Orthorhombic CoGeSb from first principles

The starting structure is that of PtSiSb (Pbca), with Pt replaced by Co, and Si replaced by Ge.

VASP relaxed the atoms and the lattice in PBE, with PBE PAW potentials (Co, Ge_d, Sb), a 520 eV cutoff, Gaussian smearing of 0.1 eV and 5×4×3 k-points along the computed cell's own vectors. The spins are collinear and spin–orbit coupling is left out, so no moment has an orbital part. An atom's moment is the part within a sphere round it, so the atoms' moments needn't add up to the cell's.

Computing times, on virtual CPUs of a shared server
Method | k-points | Work | Runs | Total CPU time
PBE (VASP) | 5×4×3 | 1 cell of 24 atoms, relaxed | 5 | 4.1 h
A total includes any relaxation, mostly from another method's geometry, and further runs for band edges, spin states, other properties or references, whose cells and meshes can differ.

The PBE formation energy is against the pure elements, each relaxed by the same method, and has no fitted corrections. In a test on known compounds, such values lay typically 0.05 eV per atom from measured enthalpies, and over 0.18 in one case of ten. It doesn't show whether the crystal is stable against other compounds.

The crystal is orthorhombic (Pbca). Its 24-atom cell in fractional coordinates:
a, b, c = 6.076, 6.29, 11.25 Å; α, β, γ = 90°, 90°, 90°
Co 0.4894 0.0901 0.893
Co 0.9894 0.4099 0.107
Co 0.5106 0.5901 0.607
Co 0.0106 0.9099 0.393
Co 0.5106 0.9099 0.107
Co 0.0106 0.5901 0.893
Co 0.4894 0.4099 0.393
Co 0.9894 0.0901 0.607
Ge 0.8223 0.2662 0.9364
Ge 0.3223 0.2338 0.0636
Ge 0.1777 0.7662 0.5636
Ge 0.6777 0.7338 0.4364
Ge 0.1777 0.7338 0.0636
Ge 0.6777 0.7662 0.9364
Ge 0.8223 0.2338 0.4364
Ge 0.3223 0.2662 0.5636
Sb 0.1082 0.9668 0.8169
Sb 0.6082 0.5332 0.1831
Sb 0.8918 0.4668 0.6831
Sb 0.3918 0.0332 0.3169
Sb 0.8918 0.0332 0.1831
Sb 0.3918 0.4668 0.8169
Sb 0.1082 0.5332 0.3169
Sb 0.6082 0.9668 0.6831

Spin moments in μB, in the same order of atoms:
PBE: 0.00 0.00 0.00 0.00 0.00 0.00 0.00 0.00 0.00 0.00 0.00 0.00 0.00 0.00 0.00 0.00 0.00 0.00 0.00 0.00 0.00 0.00 0.00 0.00

Net spin moment of the 24-atom cell: PBE gives 0.00 μB
Formation energy: PBE gives −0.090 eV/atom
Volume: PBE gives 17.91 Å³ per atom

In PBE the state given has no atom with a moment of 0.1 μB or more, and no gap or one of under 0.1 eV. Its spins started with sizes of 2.5 μB on Co. The crystal was first relaxed from a start with parallel spins, and two other patterns of signs were then tried at that geometry. Both ended with much the same moments as the first. An order that wasn't tried may lie lower. The relaxation kept the symmetry of the atoms and their starting spins. Any distortions of under 0.02 Å were then averaged out.